Relaxed structures: HgSnBiAs

In HgSnBiAs, every As atom was replaced by P or Sb. Each began in the structure of HgSnBiAs, and the atoms and the lattice relaxed within its symmetry.

HgSnBiAs (I212121), relaxed in AM05 (VASP):
{"group": "I2_12_12_1", "cell": {"a": 6.299, "b": 6.461, "c": 12.955}, "sites": [["As", "4b", 0.25, 0.4863, 0], ["Bi", "4a", 0.2225, 0, 0.75], ["Hg", "4c", 0, 0.25, 0.5988], ["Sn", "4c", 0, 0.25, 0.1213]]}

HgSnBiAs (I212121), relaxed in OFR2 (VASP):
{"group": "I2_12_12_1", "cell": {"a": 6.25, "b": 6.461, "c": 12.866}, "sites": [["As", "4b", 0.25, 0.4823, 0], ["Bi", "4a", 0.2205, 0, 0.75], ["Hg", "4c", 0, 0.25, 0.5968], ["Sn", "4c", 0, 0.25, 0.1228]]}

HgSnBiAs (I212121), relaxed in r2SCAN+SOC (our DFT code):
{"group": "I2_12_12_1", "cell": {"a": 6.301, "b": 6.454, "c": 13.043}, "sites": [["As", "4b", 0.25, 0.4849, 0], ["Bi", "4a", 0.219, 0, 0.75], ["Hg", "4c", 0, 0.25, 0.5951], ["Sn", "4c", 0, 0.25, 0.1218]]}

HgSnBiAs (I212121), relaxed in HSE06 (our DFT code):
{"group": "I2_12_12_1", "cell": {"a": 6.311, "b": 6.477, "c": 12.902}, "sites": [["As", "4b", 0.25, 0.4838, 0], ["Bi", "4a", 0.2265, 0, 0.75], ["Hg", "4c", 0, 0.25, 0.5993], ["Sn", "4c", 0, 0.25, 0.1212]]}

HgSnBiAs (I212121), relaxed in HISS (our DFT code):
{"group": "I2_12_12_1", "cell": {"a": 6.283, "b": 6.426, "c": 12.786}, "sites": [["As", "4b", 0.25, 0.4845, 0], ["Bi", "4a", 0.2291, 0, 0.75], ["Hg", "4c", 0, 0.25, 0.6005], ["Sn", "4c", 0, 0.25, 0.1205]]}

HgSnBiAs (I212121), relaxed in LDA (CP2K):
{"group": "I2_12_12_1", "cell": {"a": 6.226, "b": 6.375, "c": 12.698}, "sites": [["As", "4b", 0.25, 0.4862, 0], ["Bi", "4a", 0.2265, 0, 0.75], ["Hg", "4c", 0, 0.25, 0.5998], ["Sn", "4c", 0, 0.25, 0.1212]]}

HgSnBiP (I212121), relaxed in PBEsol (our DFT code):
{"group": "I2_12_12_1", "cell": {"a": 5.965, "b": 6.299, "c": 12.937}, "sites": [["Bi", "4a", 0.1975, 0, 0.75], ["Hg", "4c", 0, 0.25, 0.5819], ["P", "4b", 0.25, 0.476, 0], ["Sn", "4c", 0, 0.25, 0.1232]]}

HgSnBiP (I212121), relaxed in HSE06 (our DFT code):
{"group": "I2_12_12_1", "cell": {"a": 6.107, "b": 6.334, "c": 12.815}, "sites": [["Bi", "4a", 0.2148, 0, 0.75], ["Hg", "4c", 0, 0.25, 0.5882], ["P", "4b", 0.25, 0.4783, 0], ["Sn", "4c", 0, 0.25, 0.1201]]}

HgSnBiP (I212121), relaxed in HISS (our DFT code):
{"group": "I2_12_12_1", "cell": {"a": 6.091, "b": 6.286, "c": 12.696}, "sites": [["Bi", "4a", 0.2189, 0, 0.75], ["Hg", "4c", 0, 0.25, 0.5899], ["P", "4b", 0.25, 0.4792, 0], ["Sn", "4c", 0, 0.25, 0.1191]]}

HgSnBiSb (I212121), relaxed in PBEsol (our DFT code):
{"group": "I2_12_12_1", "cell": {"a": 6.533, "b": 6.668, "c": 13.183}, "sites": [["Bi", "4a", 0.2286, 0, 0.75], ["Hg", "4c", 0, 0.25, 0.6106], ["Sb", "4b", 0.25, 0.4935, 0], ["Sn", "4c", 0, 0.25, 0.128]]}

HgSnBiSb (I212121), relaxed in AM05 (VASP):
{"group": "I2_12_12_1", "cell": {"a": 6.575, "b": 6.687, "c": 13.235}, "sites": [["Bi", "4a", 0.2308, 0, 0.75], ["Hg", "4c", 0, 0.25, 0.6114], ["Sb", "4b", 0.25, 0.4943, 0], ["Sn", "4c", 0, 0.25, 0.1274]]}

HgSnBiSb (I212121), relaxed in OFR2 (VASP):
{"group": "I2_12_12_1", "cell": {"a": 6.519, "b": 6.664, "c": 13.151}, "sites": [["Bi", "4a", 0.2291, 0, 0.75], ["Hg", "4c", 0, 0.25, 0.6099], ["Sb", "4b", 0.25, 0.4913, 0], ["Sn", "4c", 0, 0.25, 0.1285]]}

HgSnBiSb (I212121), relaxed in r2SCAN+SOC (our DFT code):
{"group": "I2_12_12_1", "cell": {"a": 6.592, "b": 6.691, "c": 13.311}, "sites": [["Bi", "4a", 0.2281, 0, 0.75], ["Hg", "4c", 0, 0.25, 0.609], ["Sb", "4b", 0.25, 0.4935, 0], ["Sn", "4c", 0, 0.25, 0.1278]]}

HgSnBiSb (I212121), relaxed in HSE06 (our DFT code):
{"group": "I2_12_12_1", "cell": {"a": 6.579, "b": 6.694, "c": 13.228}, "sites": [["Bi", "4a", 0.2332, 0, 0.75], ["Hg", "4c", 0, 0.25, 0.611], ["Sb", "4b", 0.25, 0.4914, 0], ["Sn", "4c", 0, 0.25, 0.1275]]}

HgSnBiSb (I212121), relaxed in HISS (our DFT code):
{"group": "I2_12_12_1", "cell": {"a": 6.542, "b": 6.636, "c": 13.132}, "sites": [["Bi", "4a", 0.2348, 0, 0.75], ["Hg", "4c", 0, 0.25, 0.6117], ["Sb", "4b", 0.25, 0.4921, 0], ["Sn", "4c", 0, 0.25, 0.127]]}

HgSnBiSb (I212121), relaxed in LDA (CP2K):
{"group": "I2_12_12_1", "cell": {"a": 6.485, "b": 6.588, "c": 13.005}, "sites": [["Bi", "4a", 0.234, 0, 0.75], ["Hg", "4c", 0, 0.25, 0.6128], ["Sb", "4b", 0.25, 0.4941, 0], ["Sn", "4c", 0, 0.25, 0.1269]]}

HgSnBiP (I212121), held on the lattice of HgSnBiAs, relaxed in r2SCAN (our DFT code):
{"group": "I2_12_12_1", "cell": {"a": 6.301, "b": 6.496, "c": 12.936}, "sites": [["Bi", "4a", 0.2208, 0, 0.75], ["Hg", "4c", 0, 0.25, 0.5905], ["P", "4b", 0.25, 0.4806, 0], ["Sn", "4c", 0, 0.25, 0.1182]]}

HgSnBiP (I212121), held on the lattice of HgSnBiAs, relaxed in PBEsol (our DFT code):
{"group": "I2_12_12_1", "cell": {"a": 6.24, "b": 6.445, "c": 12.923}, "sites": [["Bi", "4a", 0.215, 0, 0.75], ["Hg", "4c", 0, 0.25, 0.5892], ["P", "4b", 0.25, 0.4836, 0], ["Sn", "4c", 0, 0.25, 0.1186]]}

HgSnBiP (I212121), held on the lattice of HgSnBiAs, relaxed in HSE06 (our DFT code):
{"group": "I2_12_12_1", "cell": {"a": 6.312, "b": 6.478, "c": 12.898}, "sites": [["Bi", "4a", 0.225, 0, 0.75], ["Hg", "4c", 0, 0.25, 0.5931], ["P", "4b", 0.25, 0.4808, 0], ["Sn", "4c", 0, 0.25, 0.1174]]}

HgSnBiP (I212121), held on the lattice of HgSnBiAs, relaxed in HISS (our DFT code):
{"group": "I2_12_12_1", "cell": {"a": 6.281, "b": 6.424, "c": 12.794}, "sites": [["Bi", "4a", 0.2272, 0, 0.75], ["Hg", "4c", 0, 0.25, 0.5941], ["P", "4b", 0.25, 0.481, 0], ["Sn", "4c", 0, 0.25, 0.117]]}
